Relaxed structures: Ga3P2Sb

One point defect at a time was put into Ga3P2Sb: P vacancy; Ga-on-P antisite; Sb-on-P antisite. The perfect cell has 30 atoms. Its lattice was held, and the atoms relaxed.

A neutral P vacancy in Ga3P2Sb (I-4m2), 30-atom cell, relaxed in PBEsol (VASP):
29
Lattice="4.0041 8.0081 0 8.0081 -4.0041 0 -2.002 6.0061 -8.4809" pbc="T T T"
Ga 4.004 8.008 -8.433
Ga 3.993 3.801 -8.237
Ga 4.015 12.215 -8.237
P 1.975 7.951 -7.152
P 6.033 8.066 -7.152
P 6.072 3.992 -7.095
P 1.936 12.024 -7.095
Ga 1.633 5.633 -6.342
Ga 6.375 10.383 -6.342
Ga 6.006 2.002 -5.765
Ga 5.957 6.047 -5.839
Ga 2.051 9.969 -5.839
Sb 3.724 5.93 -4.454
Sb 4.284 10.086 -4.454
Sb 8.008 6.006 -4.213
Sb 3.968 2.025 -4.145
Sb 8.044 1.979 -4.145
Ga 4.004 8.008 -2.791
Ga 7.947 -0.103 -2.568
Ga 4.065 4.107 -2.568
Ga 4.014 -0.035 -2.526
Ga 7.998 4.039 -2.526
P 1.952 0.001 -1.342
P 2.002 4.004 -1.328
P 10.06 4.003 -1.342
P 5.966 -0.117 -1.145
P 6.046 4.121 -1.145
Ga 2.017 2.021 -0.029
Ga 9.995 1.983 -0.029

A neutral Ga-on-P antisite in Ga3P2Sb (I-4m2), 30-atom cell, relaxed in PBEsol (VASP):
30
Lattice="4.0041 8.0081 0 8.0081 -4.0041 0 -2.002 6.0061 -8.4809" pbc="T T T"
Ga 4.084 3.998 -8.424
Ga 3.924 12.018 -8.424
P 6.081 3.966 -7.17
P 5.977 7.903 -7.183
P 2.031 8.113 -7.183
P 1.927 12.05 -7.17
Ga 2.002 4.004 -7.126
Ga 5.999 5.938 -5.865
Ga 1.999 6.127 -5.948
Ga 6.009 9.889 -5.948
Ga 2.009 10.078 -5.865
Ga 6.006 2.002 -5.844
Sb 3.975 6.019 -4.252
Sb 4.033 9.997 -4.252
Sb 3.973 1.976 -4.236
Sb 8.039 2.028 -4.236
Sb 8.008 6.006 -4.24
Ga 4.022 -0.02 -2.585
Ga 8.033 0.002 -2.635
Ga 3.979 4.002 -2.635
Ga 7.99 4.024 -2.585
Ga 4.004 8.008 -2.585
P 2.011 -0.001 -1.299
P 6.035 -0.021 -1.313
P 2.002 4.004 -1.313
P 5.977 4.025 -1.313
P 10.001 4.005 -1.299
Ga 2.048 2.008 -0.005
Ga 6.006 2.002 -0.037
Ga 9.964 1.996 -0.005

A neutral Sb-on-P antisite in Ga3P2Sb (I-4m2), 30-atom cell, relaxed in PBEsol (VASP):
30
Lattice="4.0041 8.0081 0 8.0081 -4.0041 0 -2.002 6.0061 -8.4809" pbc="T T T"
P 6.069 3.972 -7.186
P 5.983 7.929 -7.181
P 2.025 8.087 -7.181
P 1.939 12.044 -7.186
Sb 2.002 4.004 -7.112
Ga 6.006 2.002 -5.872
Ga 6.009 5.948 -5.887
Ga 1.999 10.068 -5.887
Ga 2.012 6.225 -5.747
Ga 5.996 9.792 -5.747
Sb 8.008 6.006 -4.257
Sb 4.029 1.956 -4.215
Sb 7.983 2.048 -4.215
Sb 4.049 6.019 -4.218
Sb 3.959 9.997 -4.218
Ga 4.037 -0.031 -2.594
Ga 8.044 0.019 -2.642
Ga 3.968 3.986 -2.642
Ga 7.975 4.035 -2.594
Ga 4.004 8.008 -2.606
P 2.004 0.027 -1.332
P 6.056 0.002 -1.332
P 2.002 4.004 -1.308
P 5.956 4.002 -1.332
P 10.009 3.977 -1.332
Ga 6.152 -2.015 -0.082
Ga 5.86 6.019 -0.082
Ga 2.042 2.003 -0.003
Ga 6.006 2.002 -0.016
Ga 9.97 2.001 -0.003
